Crystal record: ScAgAl (P-62c)

ScAgAl was built from ScAuAl (P-62c) by replacing Au by Ag.

Our DFT code relaxed the cell in r2SCAN, with our DFT code's soft PAW datasets, plane waves to 500 eV, Gaussian smearing of 0.1 eV. A copy was also relaxed with the hybrid HSE06 (our DFT code), PBEsol (our DFT code) and the hybrid HISS (our DFT code).

Computing times, on virtual CPUs of a shared AMD EPYC server
Method | k-points | One run
r2SCAN (our DFT code) | 5×5×4 | 77 s on 1 CPU
r2SCAN (VASP) | 5×5×4 | not given
PBEsol (our DFT code) | 5×5×4 | 40 s on 1 CPU
rMS-RPBEl (VASP) | 5×5×4 | not given
r2SCAN+D3(BJ)-ATM (our DFT code) | 5×5×4 | 56 s on 1 CPU
HSE06 (our DFT code) | 5×5×4 | 2.1 min on 8 CPUs
HISS (our DFT code) | 5×5×4 | 1.8 min on 8 CPUs
One run is the wall time to compute the 18-atom cell from scratch, at fixed geometry with those k-points, plus any analysis of its bands, orbitals and charges, which differs between methods.

HSE06 tends to make a metal's bands too wide and its moments too large, so a GGA is often nearer to measurement. HISS tends to make a metal's bands too wide and its moments too large, so a GGA is often nearer to measurement. HISS is a doubly range-separated hybrid on PBE, with exact exchange only at middle range. The density of states is a broadened average over interpolated bands, and can be 20% or more from the value at the Fermi level itself.

data_ScAgAl
_symmetry_space_group_name_H-M 'P-62c'
_symmetry_Int_Tables_number 190
_cell_length_a 7.435
_cell_length_b 7.435
_cell_length_c 7.003
_cell_angle_alpha 90
_cell_angle_beta 90
_cell_angle_gamma 120
loop_
_atom_site_label
_atom_site_fract_x
_atom_site_fract_y
_atom_site_fract_z
Al1 0 0.7307 0
Sc1 0.0148 0.4039 0.25
Ag1 0 0 0.25
Ag2 0.6667 0.3333 0.0253

The machine-learned potential PET-OMAD-S relaxes the crystal into a higher symmetry, or very nearly so.

Formation energy (eV/atom): r2SCAN gives −0.397, HSE06 gives −0.404, PBEsol gives −0.415
Volume per atom (Å³): r2SCAN gives 18.63, HSE06 gives 18.77, PBEsol gives 18.23, HISS gives 18.73
Density of states within 0.4 eV of E_F (states/eV per atom): r2SCAN gives 0.45, HSE06 gives 0.30, PBEsol gives 0.50, HISS gives 0.27

It has no band gap in r2SCAN, and the states at the Fermi level are mainly Sc d. It has none in HSE06 or HISS either.

A sample of this composition has been made, with a cell that fits P63/mmc (Radzieowski et al., 2016).